Relaxed structures: Cd4HgSSe4

Biaxial strain was applied to Cd4HgSSe4 in the (0001) plane. Positive strain is tensile. Indices refer to the conventional cell of the ordered crystal (R3m). The atoms and the rest of the lattice relaxed, so that the only stress is the imposed one.

Cd4HgSSe4 (R3m), relaxed in SOGGA (VASP):
{"group": "R3m", "cell": {"a": 4.263, "c": 52.177}, "sites": [["Cd", "3a", 0, 0, 0.3988], ["Cd", "3a", 0, 0, 0.6024], ["Cd", "3a", 0, 0, 0.7997], ["Cd", "3a", 0, 0, 0.9978], ["Hg", "3a", 0, 0, 0.2013], ["S", "3a", 0, 0, 0.6507], ["Se", "3a", 0, 0, 0.0483], ["Se", "3a", 0, 0, 0.2518], ["Se", "3a", 0, 0, 0.4492], ["Se", "3a", 0, 0, 0.85]]}

Cd4HgSSe4 (R3m), relaxed in r2SCAN+D4+SOC (our DFT code):
{"group": "R3m", "cell": {"a": 4.288, "c": 52.492}, "sites": [["Cd", "3a", 0, 0, 0.0021], ["Cd", "3a", 0, 0, 0.2002], ["Cd", "3a", 0, 0, 0.3978], ["Cd", "3a", 0, 0, 0.6011], ["Hg", "3a", 0, 0, 0.7988], ["S", "3a", 0, 0, 0.3494], ["Se", "3a", 0, 0, 0.1498], ["Se", "3a", 0, 0, 0.5507], ["Se", "3a", 0, 0, 0.7483], ["Se", "3a", 0, 0, 0.9517]]}

Cd4HgSSe4 (R3m), relaxed in LDA (SIESTA):
{"group": "R3m", "cell": {"a": 4.216, "c": 51.392}, "sites": [["Cd", "3a", 0, 0, 0.3988], ["Cd", "3a", 0, 0, 0.6026], ["Cd", "3a", 0, 0, 0.7997], ["Cd", "3a", 0, 0, 0.9976], ["Hg", "3a", 0, 0, 0.201], ["S", "3a", 0, 0, 0.6509], ["Se", "3a", 0, 0, 0.0483], ["Se", "3a", 0, 0, 0.2519], ["Se", "3a", 0, 0, 0.4493], ["Se", "3a", 0, 0, 0.8502]]}

Cd4HgSSe4 (R3m), -0.8% biaxial strain in the (0001) plane, relaxed in HSE06 (our DFT code):
{"group": "R3m", "cell": {"a": 4.278, "c": 53.18}, "sites": [["Cd", "3a", 0, 0, 0.3991], ["Cd", "3a", 0, 0, 0.6023], ["Cd", "3a", 0, 0, 0.8], ["Cd", "3a", 0, 0, 0.9981], ["Hg", "3a", 0, 0, 0.2014], ["S", "3a", 0, 0, 0.6503], ["Se", "3a", 0, 0, 0.0482], ["Se", "3a", 0, 0, 0.2515], ["Se", "3a", 0, 0, 0.4491], ["Se", "3a", 0, 0, 0.85]]}

Cd4HgSSe4 (R3m), -0.8% biaxial strain in the (0001) plane, relaxed in PBEsol (our DFT code):
{"group": "R3m", "cell": {"a": 4.238, "c": 52.681}, "sites": [["Cd", "3a", 0, 0, 0.0019], ["Cd", "3a", 0, 0, 0.2001], ["Cd", "3a", 0, 0, 0.3974], ["Cd", "3a", 0, 0, 0.6009], ["Hg", "3a", 0, 0, 0.7985], ["S", "3a", 0, 0, 0.3495], ["Se", "3a", 0, 0, 0.1502], ["Se", "3a", 0, 0, 0.5511], ["Se", "3a", 0, 0, 0.7484], ["Se", "3a", 0, 0, 0.9519]]}

Cd4HgSSe4 (R3m), -0.8% biaxial strain in the (0001) plane, relaxed in r2SCAN (our DFT code):
{"group": "R3m", "cell": {"a": 4.274, "c": 53.138}, "sites": [["Cd", "3a", 0, 0, 0.0019], ["Cd", "3a", 0, 0, 0.2001], ["Cd", "3a", 0, 0, 0.3975], ["Cd", "3a", 0, 0, 0.6009], ["Hg", "3a", 0, 0, 0.7984], ["S", "3a", 0, 0, 0.3496], ["Se", "3a", 0, 0, 0.1502], ["Se", "3a", 0, 0, 0.5511], ["Se", "3a", 0, 0, 0.7484], ["Se", "3a", 0, 0, 0.9519]]}

Cd4HgSSe4 (R3m), -0.8% biaxial strain in the (0001) plane, relaxed in SOGGA (VASP):
{"group": "R3m", "cell": {"a": 4.229, "c": 52.573}, "sites": [["Cd", "3a", 0, 0, 0.002], ["Cd", "3a", 0, 0, 0.2001], ["Cd", "3a", 0, 0, 0.3974], ["Cd", "3a", 0, 0, 0.6009], ["Hg", "3a", 0, 0, 0.7985], ["S", "3a", 0, 0, 0.3495], ["Se", "3a", 0, 0, 0.1502], ["Se", "3a", 0, 0, 0.5511], ["Se", "3a", 0, 0, 0.7484], ["Se", "3a", 0, 0, 0.9519]]}

Cd4HgSSe4 (R3m), -0.8% biaxial strain in the (0001) plane, relaxed in LDA (SIESTA):
{"group": "R3m", "cell": {"a": 4.182, "c": 51.842}, "sites": [["Cd", "3a", 0, 0, 0.0022], ["Cd", "3a", 0, 0, 0.2001], ["Cd", "3a", 0, 0, 0.3972], ["Cd", "3a", 0, 0, 0.601], ["Hg", "3a", 0, 0, 0.7987], ["S", "3a", 0, 0, 0.3494], ["Se", "3a", 0, 0, 0.1501], ["Se", "3a", 0, 0, 0.551], ["Se", "3a", 0, 0, 0.7484], ["Se", "3a", 0, 0, 0.952]]}

Cd4HgSSe4 (R3m), +0.8% biaxial strain in the (0001) plane, relaxed in HSE06 (our DFT code):
{"group": "R3m", "cell": {"a": 4.347, "c": 52.473}, "sites": [["Cd", "3a", 0, 0, 0.3987], ["Cd", "3a", 0, 0, 0.602], ["Cd", "3a", 0, 0, 0.7996], ["Cd", "3a", 0, 0, 0.9978], ["Hg", "3a", 0, 0, 0.2009], ["S", "3a", 0, 0, 0.6507], ["Se", "3a", 0, 0, 0.0486], ["Se", "3a", 0, 0, 0.2519], ["Se", "3a", 0, 0, 0.4495], ["Se", "3a", 0, 0, 0.8503]]}

Cd4HgSSe4 (R3m), +0.8% biaxial strain in the (0001) plane, relaxed in PBEsol (our DFT code):
{"group": "R3m", "cell": {"a": 4.306, "c": 51.923}, "sites": [["Cd", "3a", 0, 0, 0.3986], ["Cd", "3a", 0, 0, 0.6021], ["Cd", "3a", 0, 0, 0.7994], ["Cd", "3a", 0, 0, 0.9977], ["Hg", "3a", 0, 0, 0.201], ["S", "3a", 0, 0, 0.6509], ["Se", "3a", 0, 0, 0.0486], ["Se", "3a", 0, 0, 0.2521], ["Se", "3a", 0, 0, 0.4494], ["Se", "3a", 0, 0, 0.8502]]}

Cd4HgSSe4 (R3m), +0.8% biaxial strain in the (0001) plane, relaxed in r2SCAN (our DFT code):
{"group": "R3m", "cell": {"a": 4.343, "c": 52.375}, "sites": [["Cd", "3a", 0, 0, 0.0022], ["Cd", "3a", 0, 0, 0.2006], ["Cd", "3a", 0, 0, 0.3979], ["Cd", "3a", 0, 0, 0.6014], ["Hg", "3a", 0, 0, 0.799], ["S", "3a", 0, 0, 0.3492], ["Se", "3a", 0, 0, 0.1498], ["Se", "3a", 0, 0, 0.5506], ["Se", "3a", 0, 0, 0.7479], ["Se", "3a", 0, 0, 0.9514]]}

Cd4HgSSe4 (R3m), +0.8% biaxial strain in the (0001) plane, relaxed in SOGGA (VASP):
{"group": "R3m", "cell": {"a": 4.297, "c": 51.788}, "sites": [["Cd", "3a", 0, 0, 0.3986], ["Cd", "3a", 0, 0, 0.6021], ["Cd", "3a", 0, 0, 0.7995], ["Cd", "3a", 0, 0, 0.9976], ["Hg", "3a", 0, 0, 0.201], ["S", "3a", 0, 0, 0.6509], ["Se", "3a", 0, 0, 0.0485], ["Se", "3a", 0, 0, 0.252], ["Se", "3a", 0, 0, 0.4494], ["Se", "3a", 0, 0, 0.8503]]}

Cd4HgSSe4 (R3m), +0.8% biaxial strain in the (0001) plane, relaxed in LDA (SIESTA):
{"group": "R3m", "cell": {"a": 4.249, "c": 50.947}, "sites": [["Cd", "3a", 0, 0, 0.3985], ["Cd", "3a", 0, 0, 0.6023], ["Cd", "3a", 0, 0, 0.7994], ["Cd", "3a", 0, 0, 0.9973], ["Hg", "3a", 0, 0, 0.2007], ["S", "3a", 0, 0, 0.6511], ["Se", "3a", 0, 0, 0.0485], ["Se", "3a", 0, 0, 0.2521], ["Se", "3a", 0, 0, 0.4495], ["Se", "3a", 0, 0, 0.8505]]}

Cd4HgSSe4 (R3m), +1.6% biaxial strain in the (0001) plane, relaxed in HSE06 (our DFT code):
{"group": "R3m", "cell": {"a": 4.382, "c": 52.13}, "sites": [["Cd", "3a", 0, 0, 0.0023], ["Cd", "3a", 0, 0, 0.2006], ["Cd", "3a", 0, 0, 0.3982], ["Cd", "3a", 0, 0, 0.6015], ["Hg", "3a", 0, 0, 0.7993], ["S", "3a", 0, 0, 0.3492], ["Se", "3a", 0, 0, 0.1495], ["Se", "3a", 0, 0, 0.5503], ["Se", "3a", 0, 0, 0.7479], ["Se", "3a", 0, 0, 0.9512]]}

Cd4HgSSe4 (R3m), +1.6% biaxial strain in the (0001) plane, relaxed in PBEsol (our DFT code):
{"group": "R3m", "cell": {"a": 4.34, "c": 51.552}, "sites": [["Cd", "3a", 0, 0, 0.0025], ["Cd", "3a", 0, 0, 0.2008], ["Cd", "3a", 0, 0, 0.3981], ["Cd", "3a", 0, 0, 0.6016], ["Hg", "3a", 0, 0, 0.7993], ["S", "3a", 0, 0, 0.3489], ["Se", "3a", 0, 0, 0.1496], ["Se", "3a", 0, 0, 0.5504], ["Se", "3a", 0, 0, 0.7477], ["Se", "3a", 0, 0, 0.9512]]}

Cd4HgSSe4 (R3m), +1.6% biaxial strain in the (0001) plane, relaxed in r2SCAN (our DFT code):
{"group": "R3m", "cell": {"a": 4.377, "c": 52.001}, "sites": [["Cd", "3a", 0, 0, 0.0024], ["Cd", "3a", 0, 0, 0.2008], ["Cd", "3a", 0, 0, 0.3982], ["Cd", "3a", 0, 0, 0.6016], ["Hg", "3a", 0, 0, 0.7993], ["S", "3a", 0, 0, 0.349], ["Se", "3a", 0, 0, 0.1496], ["Se", "3a", 0, 0, 0.5504], ["Se", "3a", 0, 0, 0.7477], ["Se", "3a", 0, 0, 0.9512]]}

Cd4HgSSe4 (R3m), +1.6% biaxial strain in the (0001) plane, relaxed in SOGGA (VASP):
{"group": "R3m", "cell": {"a": 4.331, "c": 51.403}, "sites": [["Cd", "3a", 0, 0, 0.3984], ["Cd", "3a", 0, 0, 0.6019], ["Cd", "3a", 0, 0, 0.7992], ["Cd", "3a", 0, 0, 0.9974], ["Hg", "3a", 0, 0, 0.2007], ["S", "3a", 0, 0, 0.6511], ["Se", "3a", 0, 0, 0.0488], ["Se", "3a", 0, 0, 0.2523], ["Se", "3a", 0, 0, 0.4496], ["Se", "3a", 0, 0, 0.8505]]}

Cd4HgSSe4 (R3m), +1.6% biaxial strain in the (0001) plane, relaxed in r2SCAN+D4+SOC (our DFT code):
{"group": "R3m", "cell": {"a": 4.357, "c": 51.716}, "sites": [["Cd", "3a", 0, 0, 0.0025], ["Cd", "3a", 0, 0, 0.2007], ["Cd", "3a", 0, 0, 0.3983], ["Cd", "3a", 0, 0, 0.6015], ["Hg", "3a", 0, 0, 0.7993], ["S", "3a", 0, 0, 0.349], ["Se", "3a", 0, 0, 0.1494], ["Se", "3a", 0, 0, 0.5503], ["Se", "3a", 0, 0, 0.7478], ["Se", "3a", 0, 0, 0.9512]]}

Cd4HgSSe4 (R3m), +1.6% biaxial strain in the (0001) plane, relaxed in LDA (SIESTA):
{"group": "R3m", "cell": {"a": 4.283, "c": 50.5}, "sites": [["Cd", "3a", 0, 0, 0.0029], ["Cd", "3a", 0, 0, 0.2008], ["Cd", "3a", 0, 0, 0.3979], ["Cd", "3a", 0, 0, 0.6018], ["Hg", "3a", 0, 0, 0.7996], ["S", "3a", 0, 0, 0.3486], ["Se", "3a", 0, 0, 0.1493], ["Se", "3a", 0, 0, 0.5502], ["Se", "3a", 0, 0, 0.7476], ["Se", "3a", 0, 0, 0.9512]]}

Cd4HgSSe4 (R3m), +1.6% biaxial strain in the (0001) plane, other dimensions held, relaxed in HSE06 (our DFT code):
{"group": "R3m", "cell": {"a": 4.382, "c": 52.823}, "sites": [["Cd", "3a", 0, 0, 0.0021], ["Cd", "3a", 0, 0, 0.2004], ["Cd", "3a", 0, 0, 0.3981], ["Cd", "3a", 0, 0, 0.6013], ["Hg", "3a", 0, 0, 0.7991], ["S", "3a", 0, 0, 0.3494], ["Se", "3a", 0, 0, 0.1496], ["Se", "3a", 0, 0, 0.5505], ["Se", "3a", 0, 0, 0.7481], ["Se", "3a", 0, 0, 0.9514]]}

Cd4HgSSe4 (R3m), +1.6% biaxial strain in the (0001) plane, other dimensions held, relaxed in PBEsol (our DFT code):
{"group": "R3m", "cell": {"a": 4.34, "c": 52.3}, "sites": [["Cd", "3a", 0, 0, 0.0022], ["Cd", "3a", 0, 0, 0.2005], ["Cd", "3a", 0, 0, 0.3979], ["Cd", "3a", 0, 0, 0.6013], ["Hg", "3a", 0, 0, 0.7991], ["S", "3a", 0, 0, 0.3492], ["Se", "3a", 0, 0, 0.1498], ["Se", "3a", 0, 0, 0.5506], ["Se", "3a", 0, 0, 0.748], ["Se", "3a", 0, 0, 0.9514]]}

Cd4HgSSe4 (R3m), +1.6% biaxial strain in the (0001) plane, other dimensions held, relaxed in r2SCAN (our DFT code):
{"group": "R3m", "cell": {"a": 4.377, "c": 52.752}, "sites": [["Cd", "3a", 0, 0, 0.0022], ["Cd", "3a", 0, 0, 0.2005], ["Cd", "3a", 0, 0, 0.398], ["Cd", "3a", 0, 0, 0.6013], ["Hg", "3a", 0, 0, 0.799], ["S", "3a", 0, 0, 0.3493], ["Se", "3a", 0, 0, 0.1498], ["Se", "3a", 0, 0, 0.5506], ["Se", "3a", 0, 0, 0.7479], ["Se", "3a", 0, 0, 0.9514]]}

Cd4HgSSe4 (R3m), +1.6% biaxial strain in the (0001) plane, other dimensions held, relaxed in SOGGA (VASP):
{"group": "R3m", "cell": {"a": 4.331, "c": 52.177}, "sites": [["Cd", "3a", 0, 0, 0.3987], ["Cd", "3a", 0, 0, 0.6021], ["Cd", "3a", 0, 0, 0.7995], ["Cd", "3a", 0, 0, 0.9977], ["Hg", "3a", 0, 0, 0.2009], ["S", "3a", 0, 0, 0.6508], ["Se", "3a", 0, 0, 0.0486], ["Se", "3a", 0, 0, 0.252], ["Se", "3a", 0, 0, 0.4495], ["Se", "3a", 0, 0, 0.8503]]}

Cd4HgSSe4 (R3m), +1.6% biaxial strain in the (0001) plane, other dimensions held, relaxed in LDA (SIESTA):
{"group": "R3m", "cell": {"a": 4.283, "c": 51.394}, "sites": [["Cd", "3a", 0, 0, 0.0026], ["Cd", "3a", 0, 0, 0.2005], ["Cd", "3a", 0, 0, 0.3977], ["Cd", "3a", 0, 0, 0.6014], ["Hg", "3a", 0, 0, 0.7994], ["S", "3a", 0, 0, 0.349], ["Se", "3a", 0, 0, 0.1495], ["Se", "3a", 0, 0, 0.5505], ["Se", "3a", 0, 0, 0.748], ["Se", "3a", 0, 0, 0.9515]]}
